Relaxed structures: Na2MnCl4

Films of Na2MnCl4 with (010) faces were cut to different thicknesses. Each has the bulk's composition, and bare surfaces. The in-plane lattice was held at the bulk's, and all atoms relaxed.

Na2MnCl4 (Pbam), spin-polarized, relaxed in PBE (Quantum ESPRESSO):
{"group": "Pbam", "cell": {"a": 6.987, "b": 12.076, "c": 3.88}, "sites": [["Cl", "4g", 0.1192, 0.1951, 0], ["Cl", "4h", 0.2375, 0.9572, 0.5], ["Mn", "2a", 0, 0, 0], ["Na", "4h", 0.0862, 0.6806, 0.5]]}
